Relaxed structures: Fe3O4

In Fe3O4, one O atom in 16 was replaced by C, Cl or Br. All runs used one cell of 28 atoms, in which the atoms and the lattice relaxed.

C substituting for O in Fe3O4 (Fd-3m), 1 in 16, spin-polarized, relaxed in r2SCAN:
28
Lattice="-5.9218 0 0 0 -5.98 0.0455 0 -0.0641 8.3977" pbc="T T T"
O -4.514 -1.448 0.038
O -1.408 -1.448 0.038
Fe 0 -2.898 0.16
Fe -2.961 -4.548 1.139
O 0 -0.082 2.043
C 0 -2.958 2.075
Fe -4.553 -1.59 2.055
Fe -1.368 -1.59 2.055
O -2.961 -0.169 2.146
O -2.961 -2.931 2.171
Fe 0 -4.52 3.198
O -4.375 -1.55 4.135
O -1.547 -1.55 4.135
Fe -2.961 -0.067 4.146
Fe -2.961 -3.038 4.203
O -4.36 -4.535 4.299
O -1.562 -4.535 4.299
Fe 0 -1.569 5.266
O -2.961 -5.928 6.268
O -2.961 -3.089 6.252
O 0 -5.954 6.377
Fe -4.458 -4.507 6.361
Fe -1.463 -4.507 6.361
O 0 -3.099 6.429
Fe -2.961 -1.512 7.332
Fe 0 -5.972 8.425
O -4.508 -4.511 8.4
O -1.414 -4.511 8.4

C substituting for O in Fe3O4 (Fd-3m), 1 in 16, spin-polarized, relaxed in PBEsol (doubtful):
28
Lattice="-5.7176 0 0 0 -5.6609 -0.0495 0 0.0699 8.0317" pbc="T T T"
Fe 0 -2.853 0.129
O -4.425 -1.428 0.077
O -1.292 -1.428 0.077
Fe -2.859 -4.204 0.965
O 0 -0.113 1.905
C 0 -2.822 2.019
Fe -4.374 -1.479 1.997
Fe -1.343 -1.479 1.997
O -2.859 -2.653 2.072
O -2.859 -0.041 2.1
Fe 0 -4.285 3.021
Fe -2.859 -5.591 3.928
O -4.147 -1.343 3.903
O -1.571 -1.343 3.903
Fe -2.859 -2.776 3.992
O -4.154 -4.186 4.052
O -1.563 -4.186 4.052
Fe 0 -1.357 4.976
O -2.859 -5.457 5.867
O -2.859 -2.895 5.904
Fe -4.297 -4.169 5.972
Fe -1.421 -4.169 5.972
O 0 -2.915 6.013
O 0 -5.473 6.053
Fe -2.859 -1.344 7.016
O -4.42 -4.177 7.887
O -1.297 -4.177 7.887
Fe 0 0.07 8.017

Cl substituting for O in Fe3O4 (Fd-3m), 1 in 16, spin-polarized, relaxed in r2SCAN:
28
Lattice="-6.0414 0 0 0 -6.0458 -0.0094 0 0.0135 8.5471" pbc="T T T"
O -4.607 -1.484 0.026
O -1.434 -1.484 0.026
Fe -3.021 -4.446 1.017
O 0 -0.183 2.028
Fe -4.358 -1.397 2.062
Fe -1.684 -1.397 2.062
O -3.021 -5.956 2.198
Cl 0 -3.157 2.213
O -3.021 -2.921 2.18
Fe 0 -5.217 3.637
O -4.407 -1.478 4.176
O -1.634 -1.478 4.176
Fe -3.021 -3.018 4.251
O -4.403 -4.555 4.394
O -1.639 -4.555 4.394
Fe -3.021 0.004 4.358
Fe 0 -1.377 5.228
O -3.021 -3.073 6.33
O -3.021 -5.941 6.387
Fe -4.525 -4.491 6.426
Fe -1.516 -4.491 6.426
O 0 -3.056 6.36
O 0 -5.92 6.477
Fe -3.021 -1.492 7.459
Fe 0 -2.966 8.331
Fe 0 -5.992 8.536
O -4.614 -4.482 8.454
O -1.428 -4.482 8.454

Cl substituting for O in Fe3O4 (Fd-3m), 1 in 16, spin-polarized, relaxed in PBEsol (doubtful):
28
Lattice="-5.8814 0 0 0 -5.9118 -0.0094 0 0.0136 8.2535" pbc="T T T"
O -4.477 -1.462 0.099
O -1.405 -1.462 0.099
Fe -2.941 -4.283 0.974
O -2.941 -2.674 2.027
Fe -4.282 -1.35 2.029
Fe -1.599 -1.35 2.029
O 0 -0.29 2.048
O -2.941 -5.696 2.228
Cl 0 -3.219 2.167
Fe 0 -5.127 3.614
O -4.265 -1.35 4.006
O -1.616 -1.35 4.006
Fe -2.941 -5.872 4.122
Fe -2.941 -2.921 4.166
O -4.234 -4.509 4.309
O -1.647 -4.509 4.309
Fe 0 -1.357 5.048
O 0 -3.136 6.006
O -2.941 -5.753 6.092
O 0 -5.673 6.127
Fe -4.388 -4.405 6.187
Fe -1.493 -4.405 6.187
O -2.941 -3.12 6.225
Fe -2.941 -1.443 7.21
Fe 0 -2.932 7.976
O -4.464 -4.431 8.077
O -1.418 -4.431 8.077
Fe 0 -5.872 8.211

Br substituting for O in Fe3O4 (Fd-3m), 1 in 16, spin-polarized, relaxed in r2SCAN:
28
Lattice="-6.0554 0 0 0 -6.076 -0.0019 0 0.0027 8.5671" pbc="T T T"
O -4.618 -1.476 0.008
O -1.437 -1.476 0.008
Fe -3.028 -4.449 1.02
Fe -4.349 -1.377 2.045
Fe -1.707 -1.377 2.045
O 0 -0.196 2.035
O -3.028 -5.955 2.213
O -3.028 -2.914 2.187
Br 0 -3.229 2.27
Fe 0 -5.359 3.725
O -4.417 -1.471 4.197
O -1.639 -1.471 4.197
Fe -3.028 -3.034 4.266
O -4.413 -4.599 4.427
O -1.643 -4.599 4.427
Fe -3.028 -0.003 4.362
Fe 0 -1.418 5.261
O -3.028 -3.091 6.339
O -3.028 -5.975 6.407
Fe -4.529 -4.531 6.446
Fe -1.526 -4.531 6.446
O 0 -3.102 6.379
O 0 -5.964 6.489
Fe -3.028 -1.506 7.462
Fe 0 -2.963 8.337
O -4.619 -4.508 8.46
O -1.436 -4.508 8.46
Fe 0 -6.019 8.561

Br substituting for O in Fe3O4 (Fd-3m), 1 in 16, spin-polarized, relaxed in PBEsol (doubtful):
28
Lattice="-5.8859 0 0 0 -5.9464 0.0089 0 -0.0125 8.2672" pbc="T T T"
O -4.482 -1.456 0.08
O -1.404 -1.456 0.08
Fe -2.943 -4.297 0.988
O -2.943 -2.658 2.022
Fe -4.277 -1.333 2.025
Fe -1.609 -1.333 2.025
O 0 -0.287 2.043
O -2.943 -5.719 2.248
Br 0 -3.284 2.237
Fe 0 -5.317 3.756
O -4.264 -1.351 4.028
O -1.622 -1.351 4.028
Fe -2.943 -5.905 4.15
Fe -2.943 -2.944 4.167
O -4.229 -4.543 4.329
O -1.657 -4.543 4.329
Fe 0 -1.443 5.085
O 0 -3.201 6.021
O -2.943 -5.801 6.117
O 0 -5.734 6.133
Fe -4.388 -4.457 6.206
Fe -1.498 -4.457 6.206
O -2.943 -3.165 6.235
Fe -2.943 -1.475 7.211
Fe 0 -2.958 7.981
O -4.464 -4.472 8.092
O -1.422 -4.472 8.092
Fe 0 -5.918 8.237
